Relaxed structures: Li2TlAsO4

In Li2TlAsO4, every As atom was replaced by P, Sb or Bi. Each began in the structure of Li2TlAsO4, and the atoms and the lattice relaxed within its symmetry.

Li2TlAsO4 (I-42m), relaxed in GAM (VASP):
{"group": "I-42m", "cell": {"a": 5.465, "c": 7.674}, "sites": [["As", "2b", 0, 0, 0.5], ["Li", "4d", 0, 0.5, 0.25], ["O", "8i", 0.1776, 0.1776, 0.3649], ["Tl", "2a", 0, 0, 0]]}

Li2TlAsO4 (I-42m), relaxed in r2SCAN+D4 (our DFT code):
{"group": "I-42m", "cell": {"a": 5.34, "c": 7.389}, "sites": [["As", "2b", 0, 0, 0.5], ["Li", "4d", 0, 0.5, 0.25], ["O", "8i", 0.1793, 0.1793, 0.3608], ["Tl", "2a", 0, 0, 0]]}

Li2TlAsO4 (I-42m), relaxed in HISS+SOC (our DFT code):
{"group": "I-42m", "cell": {"a": 5.342, "c": 7.432}, "sites": [["As", "2b", 0, 0, 0.5], ["Li", "4d", 0, 0.5, 0.25], ["O", "8i", 0.1777, 0.1777, 0.3637], ["Tl", "2a", 0, 0, 0]]}

Li2TlPO4 (I-42m), relaxed in GAM (VASP):
{"group": "I-42m", "cell": {"a": 5.352, "c": 7.427}, "sites": [["Li", "4d", 0, 0.5, 0.25], ["O", "8i", 0.1654, 0.1654, 0.375], ["P", "2b", 0, 0, 0.5], ["Tl", "2a", 0, 0, 0]]}

Li2TlPO4 (I-42m), relaxed in r2SCAN+D4 (our DFT code):
{"group": "I-42m", "cell": {"a": 5.242, "c": 7.187}, "sites": [["Li", "4d", 0, 0.5, 0.25], ["O", "8i", 0.1678, 0.1678, 0.3711], ["P", "2b", 0, 0, 0.5], ["Tl", "2a", 0, 0, 0]]}

Li2TlPO4 (I-42m), relaxed in HISS+SOC (our DFT code):
{"group": "I-42m", "cell": {"a": 5.246, "c": 7.227}, "sites": [["Li", "4d", 0, 0.5, 0.25], ["O", "8i", 0.1666, 0.1666, 0.3731], ["P", "2b", 0, 0, 0.5], ["Tl", "2a", 0, 0, 0]]}

Li2TlSbO4 (I-42m), relaxed in PBEsol (our DFT code):
{"group": "I-42m", "cell": {"a": 5.444, "c": 7.656}, "sites": [["Li", "4d", 0, 0.5, 0.25], ["O", "8i", 0.1957, 0.1957, 0.3487], ["Sb", "2b", 0, 0, 0.5], ["Tl", "2a", 0, 0, 0]]}

Li2TlSbO4 (I-42m), relaxed in GAM (VASP):
{"group": "I-42m", "cell": {"a": 5.558, "c": 7.981}, "sites": [["Li", "4d", 0, 0.5, 0.25], ["O", "8i", 0.1907, 0.1907, 0.3554], ["Sb", "2b", 0, 0, 0.5], ["Tl", "2a", 0, 0, 0]]}

Li2TlSbO4 (I-42m), relaxed in r2SCAN+D4 (our DFT code):
{"group": "I-42m", "cell": {"a": 5.44, "c": 7.659}, "sites": [["Li", "4d", 0, 0.5, 0.25], ["O", "8i", 0.194, 0.194, 0.3487], ["Sb", "2b", 0, 0, 0.5], ["Tl", "2a", 0, 0, 0]]}

Li2TlSbO4 (I-42m), relaxed in HSE06 (VASP):
{"group": "I-42m", "cell": {"a": 5.47, "c": 7.778}, "sites": [["Li", "4d", 0, 0.5, 0.25], ["O", "8i", 0.1934, 0.1934, 0.3516], ["Sb", "2b", 0, 0, 0.5], ["Tl", "2a", 0, 0, 0]]}

Li2TlSbO4 (I-42m), relaxed in HISS+SOC (our DFT code):
{"group": "I-42m", "cell": {"a": 5.445, "c": 7.698}, "sites": [["Li", "4d", 0, 0.5, 0.25], ["O", "8i", 0.192, 0.192, 0.3524], ["Sb", "2b", 0, 0, 0.5], ["Tl", "2a", 0, 0, 0]]}

Li2TlBiO4 (I-42m), relaxed in PBEsol (our DFT code) (doubtful: two programs disagree under PBEsol):
{"group": "I-42m", "cell": {"a": 5.345, "c": 7.26}, "sites": [["Bi", "2b", 0, 0, 0.5], ["Li", "4d", 0, 0.5, 0.25], ["O", "8i", 0.2426, 0.2426, 0.8401], ["Tl", "2a", 0, 0, 0]]}

Li2TlBiO4 (I-42m), relaxed in GAM (VASP) (doubtful: it relaxed to a cell whose proportions differ from the given one's by over 8%):
{"group": "I-42m", "cell": {"a": 5.3, "c": 8.464}, "sites": [["Bi", "2b", 0, 0, 0.5], ["Li", "4d", 0, 0.5, 0.25], ["O", "8i", 0.2458, 0.2458, 0.8558], ["Tl", "2a", 0, 0, 0]]}

Li2TlBiO4 (I-42m), relaxed in r2SCAN+D4 (our DFT code):
{"group": "I-42m", "cell": {"a": 5.34, "c": 7.255}, "sites": [["Bi", "2b", 0, 0, 0.5], ["Li", "4d", 0, 0.5, 0.25], ["O", "8i", 0.2424, 0.2424, 0.8403], ["Tl", "2a", 0, 0, 0]]}

Li2TlBiO4 (I-42m), relaxed in HSE06 (VASP):
{"group": "I-42m", "cell": {"a": 5.309, "c": 7.523}, "sites": [["Bi", "2b", 0, 0, 0.5], ["Li", "4d", 0, 0.5, 0.25], ["O", "8i", 0.2424, 0.2424, 0.8472], ["Tl", "2a", 0, 0, 0]]}

Li2TlBiO4 (I-42m), relaxed in HISS+SOC (our DFT code):
{"group": "I-42m", "cell": {"a": 5.284, "c": 7.421}, "sites": [["Bi", "2b", 0, 0, 0.5], ["Li", "4d", 0, 0.5, 0.25], ["O", "8i", 0.2408, 0.2408, 0.848], ["Tl", "2a", 0, 0, 0]]}

Li2TlSbO4 (I-42m), held on the lattice of Li2TlAsO4, relaxed in r2SCAN (our DFT code):
{"group": "I-42m", "cell": {"a": 5.358, "c": 7.43}, "sites": [["Li", "4d", 0, 0.5, 0.25], ["O", "8i", 0.1959, 0.1959, 0.3443], ["Sb", "2b", 0, 0, 0.5], ["Tl", "2a", 0, 0, 0]]}

Li2TlSbO4 (I-42m), held on the lattice of Li2TlAsO4, relaxed in PBEsol (our DFT code):
{"group": "I-42m", "cell": {"a": 5.35, "c": 7.387}, "sites": [["Li", "4d", 0, 0.5, 0.25], ["O", "8i", 0.1979, 0.1979, 0.3434], ["Sb", "2b", 0, 0, 0.5], ["Tl", "2a", 0, 0, 0]]}

Li2TlSbO4 (I-42m), held on the lattice of Li2TlAsO4, relaxed in GAM (VASP):
{"group": "I-42m", "cell": {"a": 5.465, "c": 7.674}, "sites": [["Li", "4d", 0, 0.5, 0.25], ["O", "8i", 0.1929, 0.1929, 0.35], ["Sb", "2b", 0, 0, 0.5], ["Tl", "2a", 0, 0, 0]]}

Li2TlSbO4 (I-42m), held on the lattice of Li2TlAsO4, relaxed in r2SCAN+D4 (our DFT code):
{"group": "I-42m", "cell": {"a": 5.34, "c": 7.389}, "sites": [["Li", "4d", 0, 0.5, 0.25], ["O", "8i", 0.1963, 0.1963, 0.3434], ["Sb", "2b", 0, 0, 0.5], ["Tl", "2a", 0, 0, 0]]}

Li2TlSbO4 (I-42m), held on the lattice of Li2TlAsO4, relaxed in HSE06 (VASP):
{"group": "I-42m", "cell": {"a": 5.37, "c": 7.497}, "sites": [["Li", "4d", 0, 0.5, 0.25], ["O", "8i", 0.1957, 0.1957, 0.346], ["Sb", "2b", 0, 0, 0.5], ["Tl", "2a", 0, 0, 0]]}

Li2TlSbO4 (I-42m), held on the lattice of Li2TlAsO4, relaxed in HISS+SOC (our DFT code):
{"group": "I-42m", "cell": {"a": 5.342, "c": 7.432}, "sites": [["Li", "4d", 0, 0.5, 0.25], ["O", "8i", 0.1942, 0.1942, 0.347], ["Sb", "2b", 0, 0, 0.5], ["Tl", "2a", 0, 0, 0]]}
